Crystal record: TaLuS2 (P-6m2)

TaLuS2 was derived from TaInS2 (P-6m2) by replacing In by Lu.

VASP relaxed the cell in PBE, with PBE PAW potentials (S, Lu, Ta_pv), a 500 eV cutoff, Gaussian smearing of 0.1 eV. A copy was also relaxed with the machine-learned potential PET-OMAD-S.

Computing times, on virtual CPUs of a shared server
Method | k-points | One run
PBE (VASP) | 14×14×5 | 98 s on 1 CPU
TPSS (VASP) | 14×14×5 | 8.6 min on 1 CPU
PET-OMAD-S | n/a | under 1 s on 1 CPU
One run is the wall time to compute the 4-atom cell from scratch, at fixed geometry with those k-points, plus any analysis of its bands, orbitals and charges, which differs between methods.

A machine-learned potential finds that this structure, once disturbed, distorts and gains at least 270 meV per atom. The formation energy's elemental references include the S8 molecule.

The crystal is hexagonal (P-6m2). Its primitive cell in fractional coordinates:
a, b, c = 3.394, 3.394, 8.464 Å; α, β, γ = 90°, 90°, 120°
S 0.6667 0.3333 0.683
S 0.6667 0.3333 0.317
Lu 0.6667 0.3333 0
Ta 0 0 0.5

Ta has 6 S at 2.50 Å.

Property | PBE | PET-OMAD-S
Formation energy (eV/atom) | −0.967 | −1.028
Volume per atom (Å³) | 21.11 | 20.28
Highest TO phonon at Γ (cm⁻¹) | 397 | 395

It has no band gap in PBE.

At 0 K, PBE finds it unstable, with imaginary vibration at the zone centre (down to 31i cm⁻¹).